Relaxed structures: ErCoZn

In ErCoZn, every Zn atom was replaced by Cu or Ag. Each began in the structure of ErCoZn, and the atoms and the lattice relaxed within its symmetry.

ErCoZn (Imma), spin-polarized, relaxed in HSE06 (doubtful):
{"group": "Imma", "cell": {"a": 5.271, "b": 5.663, "c": 7.285}, "sites": [["Co", "4d", 0.25, 0.25, 0.75], ["Er", "4e", 0, 0.25, 0.3862], ["Zn", "4a", 0, 0, 0]]}

ErCoCu (Imma), spin-polarized, relaxed in HSE12 (doubtful):
{"group": "Imma", "cell": {"a": 5.041, "b": 5.059, "c": 8.159}, "sites": [["Co", "4d", 0.25, 0.25, 0.75], ["Cu", "4a", 0, 0, 0], ["Er", "4e", 0, 0.25, 0.3742]]}

ErCoCu (Imma), spin-polarized, relaxed in HSE06 (doubtful):
{"group": "Imma", "cell": {"a": 5.012, "b": 5.03, "c": 8.059}, "sites": [["Co", "4d", 0.25, 0.25, 0.75], ["Cu", "4a", 0, 0, 0], ["Er", "4e", 0, 0.25, 0.3742]]}

ErCoAg (Imma), spin-polarized, relaxed in HSE12 (doubtful):
{"group": "Imma", "cell": {"a": 5.374, "b": 5.841, "c": 7.62}, "sites": [["Ag", "4a", 0, 0, 0], ["Co", "4d", 0.25, 0.25, 0.75], ["Er", "4e", 0, 0.25, 0.3859]]}

ErCoAg (Imma), held on the lattice of ErCoZn, spin-polarized, relaxed in PBEsol:
{"group": "Imma", "cell": {"a": 5.208, "b": 5.213, "c": 6.952}, "sites": [["Ag", "4c", 0.25, 0.25, 0.25], ["Co", "4a", 0, 0, 0], ["Er", "4e", 0, 0.25, 0.6375]]}

ErCoAg (Imma), held on the lattice of ErCoZn, spin-polarized, relaxed in HSE06 (doubtful):
{"group": "Imma", "cell": {"a": 5.27, "b": 5.662, "c": 7.287}, "sites": [["Ag", "4a", 0, 0, 0], ["Co", "4d", 0.25, 0.25, 0.75], ["Er", "4e", 0, 0.25, 0.3908]]}
